Relaxed structures: TiTaWAl

Films of TiTaWAl with (110) faces were cut to different thicknesses. Each has the bulk's composition, and bare surfaces. The in-plane lattice was held at the bulk's, and all atoms relaxed.

TiTaWAl (P4mm), relaxed in PBEsol:
{"group": "P4mm", "cell": {"a": 3.261, "c": 6.067}, "sites": [["Al", "1b", 0.5, 0.5, 0.7466], ["Ta", "1a", 0, 0, 0.483], ["Ti", "1a", 0, 0, 0.0004], ["W", "1b", 0.5, 0.5, 0.2394]]}

TiTaWAl (P4mm), relaxed in r2SCAN+SOC:
{"group": "P4mm", "cell": {"a": 3.28, "c": 6.103}, "sites": [["Al", "1b", 0.5, 0.5, 0.7454], ["Ta", "1a", 0, 0, 0.4834], ["Ti", "1a", 0, 0, 0.0001], ["W", "1b", 0.5, 0.5, 0.2405]]}

The (110) surface of TiTaWAl (P4mm), 4.6 Å film, relaxed in r2SCAN:
8
Lattice="6.1023 0 0 0 4.6398 0 0 0 15.3061" pbc="T T F"
Al 1.571 0 6.176
W 4.612 0 6.522
Ti 0.016 2.32 6.66
Ta 3.142 2.32 6.662
Ti 0.016 0 8.646
Ta 3.142 0 8.644
W 4.612 2.32 8.785
Al 1.571 2.32 9.13

The (110) surface of TiTaWAl (P4mm), 4.6 Å film, relaxed in PBEsol:
8
Lattice="6.0674 0 0 0 4.6121 0 0 0 15.3061" pbc="T T F"
Al 1.553 0 6.183
W 4.595 0 6.537
Ti 0.017 2.306 6.674
Ta 3.122 2.306 6.673
Ti 0.017 0 8.632
Ta 3.122 0 8.633
W 4.595 2.306 8.769
Al 1.553 2.306 9.123

The (110) surface of TiTaWAl (P4mm), 4.6 Å film, relaxed in r2SCAN+SOC:
8
Lattice="6.1029 0 0 0 4.639 0 0 0 15.3061" pbc="T T F"
Al 1.575 0 6.192
W 4.612 0 6.525
Ti 0.011 2.319 6.646
Ta 3.143 2.319 6.65
Ti 0.011 0 8.66
Ta 3.143 0 8.656
W 4.612 2.319 8.781
Al 1.575 2.319 9.114

The (110) surface of TiTaWAl (P4mm), 6.9 Å film, relaxed in r2SCAN:
12
Lattice="6.1023 0 0 0 4.6398 0 0 0 17.6122" pbc="T T F"
Al 1.573 0 6.35
Ta 3.197 2.32 6.539
Ti 6.052 2.32 6.532
W 4.609 0 6.552
Ti 0.015 0 8.806
Ta 3.155 0 8.806
Al 1.559 2.32 8.806
W 4.634 2.32 8.806
W 4.609 0 11.06
Ta 3.197 2.32 11.073
Ti 6.052 2.32 11.081
Al 1.573 0 11.262

The (110) surface of TiTaWAl (P4mm), 6.9 Å film, relaxed in PBEsol:
12
Lattice="6.0674 0 0 0 4.6121 0 0 0 17.6122" pbc="T T F"
Al 1.559 0 6.344
W 4.591 0 6.574
Ta 3.177 2.306 6.562
Ti 6.02 2.306 6.554
Ti 0.019 0 8.806
Ta 3.129 0 8.806
Al 1.541 2.306 8.806
W 4.613 2.306 8.806
W 4.591 0 11.039
Ta 3.177 2.306 11.05
Ti 6.02 2.306 11.058
Al 1.559 0 11.269

The (110) surface of TiTaWAl (P4mm), 6.9 Å film, relaxed in r2SCAN+SOC:
12
Lattice="6.1029 0 0 0 4.639 0 0 0 17.6122" pbc="T T F"
Al 1.576 0 6.35
Ta 3.192 2.319 6.538
Ti 6.055 2.319 6.525
W 4.611 0 6.556
Ti 0.015 0 8.806
Ta 3.153 0 8.806
Al 1.559 2.319 8.806
W 4.633 2.319 8.806
W 4.611 0 11.056
Ta 3.192 2.319 11.075
Ti 6.055 2.319 11.087
Al 1.576 0 11.262

The (110) surface of TiTaWAl (P4mm), 9.2 Å film, relaxed in r2SCAN:
16
Lattice="6.1023 0 0 0 4.6398 0 0 0 19.9182" pbc="T T F"
Al 1.571 0 6.222
W 4.595 0 6.524
Ta 3.154 2.32 6.604
Ti 6.083 2.32 6.575
Ti 0.014 0 8.728
Ta 3.162 0 8.722
W 4.651 2.32 8.829
Al 1.553 2.32 8.882
Al 1.553 0 11.036
W 4.651 0 11.089
Ti 0.014 2.32 11.19
Ta 3.162 2.32 11.196
Ta 3.154 0 13.314
Ti 6.083 0 13.343
W 4.595 2.32 13.395
Al 1.571 2.32 13.696

The (110) surface of TiTaWAl (P4mm), 9.2 Å film, relaxed in PBEsol:
16
Lattice="6.0674 0 0 0 4.6121 0 0 0 19.9182" pbc="T T F"
Al 1.558 0 6.222
W 4.577 0 6.55
Ta 3.137 2.306 6.635
Ti 6.051 2.306 6.607
Ti 0.016 0 8.731
Ta 3.138 0 8.73
W 4.629 2.306 8.84
Al 1.535 2.306 8.888
Al 1.535 0 11.031
W 4.629 0 11.078
Ti 0.016 2.306 11.188
Ta 3.138 2.306 11.188
Ta 3.137 0 13.284
Ti 6.051 0 13.311
W 4.577 2.306 13.368
Al 1.558 2.306 13.696

The (110) surface of TiTaWAl (P4mm), 9.2 Å film, relaxed in r2SCAN+SOC:
16
Lattice="6.1029 0 0 0 4.639 0 0 0 19.9182" pbc="T T F"
Al 1.576 0 6.233
W 4.596 0 6.528
Ta 3.154 2.319 6.597
Ti 6.082 2.319 6.566
Ti 0.014 0 8.731
Ta 3.16 0 8.728
W 4.649 2.319 8.829
Al 1.554 2.319 8.876
Al 1.554 0 11.042
W 4.649 0 11.089
Ti 0.014 2.319 11.187
Ta 3.16 2.319 11.191
Ta 3.154 0 13.321
Ti 6.082 0 13.352
W 4.596 2.319 13.39
Al 1.576 2.319 13.685

The (110) surface of TiTaWAl (P4mm), 11.5 Å film, relaxed in r2SCAN:
20
Lattice="6.1023 0 0 0 4.6398 0 0 0 22.2243" pbc="T T F"
Al 1.565 0 6.285
W 4.6 0 6.534
Ti 6.06 2.32 6.543
Ta 3.174 2.32 6.557
Ta 3.15 0 8.745
Ti 0.016 0 8.764
Al 1.555 2.32 8.815
W 4.643 2.32 8.807
Al 1.565 0 11.112
W 4.644 0 11.112
Ti 0.001 2.32 11.112
Ta 3.17 2.32 11.112
Al 1.555 2.32 13.41
W 4.643 2.32 13.418
Ti 0.016 0 13.46
Ta 3.15 0 13.479
W 4.6 0 15.69
Ta 3.174 2.32 15.667
Ti 6.06 2.32 15.681
Al 1.565 0 15.94

The (110) surface of TiTaWAl (P4mm), 11.5 Å film, relaxed in PBEsol:
20
Lattice="6.0674 0 0 0 4.6121 0 0 0 22.2243" pbc="T T F"
Al 1.553 0 6.289
W 4.583 0 6.568
Ta 3.158 2.306 6.594
Ti 6.028 2.306 6.578
Ti 0.018 0 8.775
Ta 3.127 0 8.761
Al 1.538 2.306 8.829
W 4.622 2.306 8.823
Al 1.548 0 11.112
W 4.621 0 11.112
Ta 3.15 2.306 11.112
Ti 6.064 2.306 11.112
Ti 0.018 0 13.449
Al 1.538 2.306 13.395
W 4.622 2.306 13.401
Ta 3.127 0 13.463
Ta 3.158 2.306 15.63
Ti 6.028 2.306 15.646
W 4.583 0 15.656
Al 1.553 0 15.936

The (110) surface of TiTaWAl (P4mm), 11.5 Å film, relaxed in r2SCAN+SOC:
20
Lattice="6.1029 0 0 0 4.639 0 0 0 22.2243" pbc="T T F"
Al 1.569 0 6.296
W 4.603 0 6.54
Ta 3.176 2.319 6.549
Ti 6.058 2.319 6.53
Ti 0.014 0 8.765
Ta 3.15 0 8.75
Al 1.556 2.319 8.808
W 4.641 2.319 8.807
Al 1.565 0 11.112
W 4.643 0 11.112
Ti 0.003 2.319 11.112
Ta 3.166 2.319 11.112
Al 1.556 2.319 13.416
W 4.641 2.319 13.417
Ti 0.014 0 13.46
Ta 3.15 0 13.474
W 4.603 0 15.684
Ta 3.176 2.319 15.675
Ti 6.058 2.319 15.694
Al 1.569 0 15.928
